Relaxed structures: MgZrRhAl

In MgZrRhAl, one Al atom in 8 was replaced by Si, Cd or Hg. All runs used one cell of 32 atoms, in which the atoms and the lattice relaxed.

MgZrRhAl (F-43m), relaxed in PBEsol (GPAW):
{"group": "F-43m", "cell": {"a": 6.403}, "sites": [["Al", "4c", 0.25, 0.25, 0.25], ["Mg", "4a", 0, 0, 0], ["Rh", "4b", 0, 0, 0.5], ["Zr", "4d", 0.25, 0.25, 0.75]]}

MgZrRhAl (F-43m), relaxed in PBEsol+D3(BJ)-ATM (our DFT code):
{"group": "F-43m", "cell": {"a": 6.337}, "sites": [["Al", "4c", 0.25, 0.25, 0.25], ["Mg", "4a", 0, 0, 0], ["Rh", "4b", 0, 0, 0.5], ["Zr", "4d", 0.25, 0.25, 0.75]]}

MgZrRhAl (F-43m), relaxed in r2SCAN+SOC (our DFT code):
{"group": "F-43m", "cell": {"a": 6.43}, "sites": [["Al", "4c", 0.25, 0.25, 0.25], ["Mg", "4a", 0, 0, 0], ["Rh", "4b", 0, 0, 0.5], ["Zr", "4d", 0.25, 0.25, 0.75]]}

MgZrRhAl (F-43m), relaxed in HSE06 (our DFT code):
{"group": "F-43m", "cell": {"a": 6.41}, "sites": [["Al", "4c", 0.25, 0.25, 0.25], ["Mg", "4a", 0, 0, 0], ["Rh", "4b", 0, 0, 0.5], ["Zr", "4d", 0.25, 0.25, 0.75]]}

Si substituting for Al in MgZrRhAl (F-43m), 1 in 8, relaxed in r2SCAN (our DFT code):
{"group": "F-43m", "cell": {"a": 12.845}, "sites": [["Al", "4b", 0, 0, 0.5], ["Al", "24g", 0.0004, 0.25, 0.25], ["Mg", "16e", 0.1245, 0.1245, 0.6245], ["Mg", "16e", 0.1246, 0.1246, 0.1246], ["Rh", "16e", 0.1232, 0.1232, 0.8768], ["Rh", "16e", 0.1247, 0.1247, 0.3753], ["Si", "4a", 0, 0, 0], ["Zr", "4c", 0.25, 0.25, 0.25], ["Zr", "4d", 0.25, 0.25, 0.75], ["Zr", "24f", 0, 0, 0.2496]]}

Si substituting for Al in MgZrRhAl (F-43m), 1 in 8, relaxed in PBEsol (GPAW):
{"group": "F-43m", "cell": {"a": 12.792}, "sites": [["Al", "4b", 0, 0, 0.5], ["Al", "24g", 0.0003, 0.25, 0.25], ["Mg", "16e", 0.1246, 0.1246, 0.6246], ["Mg", "16e", 0.1246, 0.1246, 0.1246], ["Rh", "16e", 0.1232, 0.1232, 0.8768], ["Rh", "16e", 0.1247, 0.1247, 0.3753], ["Si", "4a", 0, 0, 0], ["Zr", "4c", 0.25, 0.25, 0.25], ["Zr", "4d", 0.25, 0.25, 0.75], ["Zr", "24f", 0, 0, 0.2495]]}

Si substituting for Al in MgZrRhAl (F-43m), 1 in 8, relaxed in PBEsol+D3(BJ)-ATM (our DFT code):
{"group": "F-43m", "cell": {"a": 12.659}, "sites": [["Al", "4b", 0, 0, 0.5], ["Al", "24g", 0.0003, 0.25, 0.25], ["Mg", "16e", 0.1246, 0.1246, 0.6246], ["Mg", "16e", 0.1247, 0.1247, 0.1247], ["Rh", "16e", 0.1233, 0.1233, 0.8767], ["Rh", "16e", 0.1247, 0.1247, 0.3753], ["Si", "4a", 0, 0, 0], ["Zr", "4c", 0.25, 0.25, 0.25], ["Zr", "4d", 0.25, 0.25, 0.75], ["Zr", "24f", 0, 0, 0.2495]]}

Si substituting for Al in MgZrRhAl (F-43m), 1 in 8, relaxed in r2SCAN+SOC (our DFT code):
{"group": "F-43m", "cell": {"a": 12.846}, "sites": [["Al", "4b", 0, 0, 0.5], ["Al", "24g", 0.0004, 0.25, 0.25], ["Mg", "16e", 0.1245, 0.1245, 0.6245], ["Mg", "16e", 0.1246, 0.1246, 0.1246], ["Rh", "16e", 0.1232, 0.1232, 0.8768], ["Rh", "16e", 0.1247, 0.1247, 0.3753], ["Si", "4a", 0, 0, 0], ["Zr", "4c", 0.25, 0.25, 0.25], ["Zr", "4d", 0.25, 0.25, 0.75], ["Zr", "24f", 0, 0, 0.2496]]}

Cd substituting for Al in MgZrRhAl (F-43m), 1 in 8, relaxed in r2SCAN (our DFT code):
{"group": "F-43m", "cell": {"a": 12.904}, "sites": [["Al", "4b", 0, 0, 0.5], ["Al", "24g", 0, 0.25, 0.75], ["Cd", "4a", 0, 0, 0], ["Mg", "16e", 0.1251, 0.1251, 0.1251], ["Mg", "16e", 0.1259, 0.1259, 0.6259], ["Rh", "16e", 0.1248, 0.1248, 0.3752], ["Rh", "16e", 0.1293, 0.1293, 0.8707], ["Zr", "4c", 0.25, 0.25, 0.25], ["Zr", "4d", 0.25, 0.25, 0.75], ["Zr", "24f", 0, 0, 0.2514]]}

Cd substituting for Al in MgZrRhAl (F-43m), 1 in 8, relaxed in PBEsol (GPAW):
{"group": "F-43m", "cell": {"a": 12.844}, "sites": [["Al", "4b", 0, 0, 0.5], ["Al", "24g", 0.0001, 0.25, 0.25], ["Cd", "4a", 0, 0, 0], ["Mg", "16e", 0.1249, 0.1249, 0.1249], ["Mg", "16e", 0.1258, 0.1258, 0.6258], ["Rh", "16e", 0.1247, 0.1247, 0.3753], ["Rh", "16e", 0.1291, 0.1291, 0.8709], ["Zr", "4c", 0.25, 0.25, 0.25], ["Zr", "4d", 0.25, 0.25, 0.75], ["Zr", "24f", 0, 0, 0.2512]]}

Cd substituting for Al in MgZrRhAl (F-43m), 1 in 8, relaxed in PBEsol+D3(BJ)-ATM (our DFT code):
{"group": "F-43m", "cell": {"a": 12.71}, "sites": [["Al", "4b", 0, 0, 0.5], ["Al", "24g", 0.0002, 0.25, 0.25], ["Cd", "4a", 0, 0, 0], ["Mg", "16e", 0.125, 0.125, 0.125], ["Mg", "16e", 0.1257, 0.1257, 0.6257], ["Rh", "16e", 0.1247, 0.1247, 0.3753], ["Rh", "16e", 0.1291, 0.1291, 0.8709], ["Zr", "4c", 0.25, 0.25, 0.25], ["Zr", "4d", 0.25, 0.25, 0.75], ["Zr", "24f", 0, 0, 0.2511]]}

Cd substituting for Al in MgZrRhAl (F-43m), 1 in 8, relaxed in r2SCAN+SOC (our DFT code):
{"group": "F-43m", "cell": {"a": 12.903}, "sites": [["Al", "4b", 0, 0, 0.5], ["Al", "24g", 0, 0.25, 0.75], ["Cd", "4a", 0, 0, 0], ["Mg", "16e", 0.125, 0.125, 0.125], ["Mg", "16e", 0.1259, 0.1259, 0.6259], ["Rh", "16e", 0.1248, 0.1248, 0.3752], ["Rh", "16e", 0.1292, 0.1292, 0.8708], ["Zr", "4c", 0.25, 0.25, 0.25], ["Zr", "4d", 0.25, 0.25, 0.75], ["Zr", "24f", 0, 0, 0.2514]]}

Hg substituting for Al in MgZrRhAl (F-43m), 1 in 8, relaxed in r2SCAN (our DFT code):
{"group": "F-43m", "cell": {"a": 12.902}, "sites": [["Al", "4b", 0, 0, 0.5], ["Al", "24g", 0, 0.25, 0.75], ["Hg", "4a", 0, 0, 0], ["Mg", "16e", 0.1247, 0.1247, 0.1247], ["Mg", "16e", 0.126, 0.126, 0.626], ["Rh", "16e", 0.1246, 0.1246, 0.3754], ["Rh", "16e", 0.1302, 0.1302, 0.8698], ["Zr", "4c", 0.25, 0.25, 0.25], ["Zr", "4d", 0.25, 0.25, 0.75], ["Zr", "24f", 0, 0, 0.2513]]}

Hg substituting for Al in MgZrRhAl (F-43m), 1 in 8, relaxed in PBEsol (GPAW):
{"group": "F-43m", "cell": {"a": 12.847}, "sites": [["Al", "4b", 0, 0, 0.5], ["Al", "24g", 0.0001, 0.25, 0.25], ["Hg", "4a", 0, 0, 0], ["Mg", "16e", 0.1247, 0.1247, 0.1247], ["Mg", "16e", 0.126, 0.126, 0.626], ["Rh", "16e", 0.1246, 0.1246, 0.3754], ["Rh", "16e", 0.1301, 0.1301, 0.8699], ["Zr", "4c", 0.25, 0.25, 0.25], ["Zr", "4d", 0.25, 0.25, 0.75], ["Zr", "24f", 0, 0, 0.2512]]}

Hg substituting for Al in MgZrRhAl (F-43m), 1 in 8, relaxed in PBEsol+D3(BJ)-ATM (our DFT code):
{"group": "F-43m", "cell": {"a": 12.711}, "sites": [["Al", "4b", 0, 0, 0.5], ["Al", "24g", 0.0002, 0.25, 0.25], ["Hg", "4a", 0, 0, 0], ["Mg", "16e", 0.1248, 0.1248, 0.1248], ["Mg", "16e", 0.1258, 0.1258, 0.6258], ["Rh", "16e", 0.1246, 0.1246, 0.3754], ["Rh", "16e", 0.13, 0.13, 0.87], ["Zr", "4c", 0.25, 0.25, 0.25], ["Zr", "4d", 0.25, 0.25, 0.75], ["Zr", "24f", 0, 0, 0.251]]}

Hg substituting for Al in MgZrRhAl (F-43m), 1 in 8, relaxed in r2SCAN+SOC (our DFT code):
{"group": "F-43m", "cell": {"a": 12.899}, "sites": [["Al", "4b", 0, 0, 0.5], ["Al", "24g", 0.0001, 0.25, 0.25], ["Hg", "4a", 0, 0, 0], ["Mg", "16e", 0.1245, 0.1245, 0.1245], ["Mg", "16e", 0.126, 0.126, 0.626], ["Rh", "16e", 0.1245, 0.1245, 0.3755], ["Rh", "16e", 0.1302, 0.1302, 0.8698], ["Zr", "4c", 0.25, 0.25, 0.25], ["Zr", "4d", 0.25, 0.25, 0.75], ["Zr", "24f", 0, 0, 0.2513]]}
